Trigonal Mn2GeBr6 from first principles

This crystal was built from Mn2GeI6 (P-31m) by replacing I by Br, then rearranging the Mn and Ge atoms into a pattern of space group P-31c.

Method
VASP relaxed the cell in r2SCAN+rVV10, with PBE PAW potentials (Mn_pv, Ge_d, Br), a 500 eV cutoff, Gaussian smearing of 0.02 eV. That geometry also served for the hybrid HSE06 (VASP). A copy was also relaxed with rev-vdW-DF2 (VASP).

Computing times, on virtual CPUs of a shared Intel Xeon server
Method | k-points | One run
r2SCAN+rVV10 (VASP) | 4×4×2 | not given
rev-vdW-DF2 (VASP) | 4×4×2 | not given
r2SCAN (GPAW) | 4×4×2 | 16 min on 6 CPUs
revM06 (VASP) | 2×2×1 | not given
HSE06 (VASP) | 2×2×1 | not given
PBEsol+DMFT (w2dynamics) | 6×6×4 | not given
One run is the wall time to compute the 18-atom cell from scratch, at fixed geometry with those k-points, plus any analysis of its bands, orbitals and charges, which differs between methods. DMFT's k-points and times are for primitive cells, which can have fewer atoms, and one run covers its bands and all the iterations of its loop.

The formation energy's elemental references include the Br2 molecule and antiferromagnetic fcc Mn. Bulk Mn2GeBr6 (P-31c order) was computed with parallel spins. At its relaxed geometry under rev-vdW-DF2, one antiparallel start ends within 15 meV per magnetic atom, so the true order is left open.

Structure
{"space_group": "P-31c (No. 163)", "abc_angstrom": [6.756, 6.756, 12.498], "angles": [90, 90, 120], "sites": [["Mn", "2a", 0, 0, 0.25], ["Mn", "2d", 0.6667, 0.3333, 0.25], ["Ge", "2c", 0.3333, 0.6667, 0.25], ["Br", "12i", 0.3336, 0.0128, 0.3727]]}

Properties
Method | Band gap (eV) | Formation energy (eV/atom) | Spin moment per atom (μB) | Volume per atom (Å³)
r2SCAN+rVV10 | 2.90 | −1.208 | 1.11 | 27.45
HSE06 | 4.11 | n/a | 1.11 | n/a
rev-vdW-DF2 | 1.76 | −0.914 | 1.11 | 27.36

In r2SCAN+rVV10 the valence edge is mainly Br p and Mn d; the conduction edge is mainly Mn d. revM06 typically makes a semiconductor's gap 1.3 eV too wide. The hybrid revM06 in the program VASP disagrees on the band gap, giving 5.62 eV. Dynamical mean-field theory (PBEsol+DMFT in w2dynamics; U = 6.8 eV and J = 0.76 eV on Mn d; a static U of 3 eV on Br p) describes the paramagnet at 600 K. Such results depend on U and J, and a gap is typically 0.6 eV off. The paramagnet is an insulator, whose states are 24% Mn d just below the gap and 0% just above. It has a gap of about 3.8 eV and unscreened d moments of up to 4.9 μB.